Relaxed structures: Ga3As2Sb

Films of Ga3As2Sb with (010) faces were cut to different thicknesses. Each has the bulk's composition, and bare surfaces. Indices refer to the conventional cell of the ordered crystal (Imm2). On the cubic axes of the simpler crystal in which As and Sb aren't told apart, (010) is of the type {110}. The in-plane lattice was held at the bulk's, and all atoms relaxed.

The (010) surface of Ga3As2Sb (Imm2), 12.6 Å film, relaxed in PBE (GPAW):
12
Lattice="4.1889 0 0 0 5.909 0 0 0 23.6627" pbc="T T F"
As 2.094 1.585 6.345
Ga 0 0.385 6.982
Ga 2.094 2.698 8.598
Sb 0 4.312 8.739
As 2.094 1.387 10.762
Ga 0 5.883 10.93
Ga 2.094 2.928 12.733
As 0 4.342 12.901
Sb 2.094 1.357 14.923
Ga 0 5.653 15.064
Ga 2.094 3.339 16.681
As 0 4.54 17.318
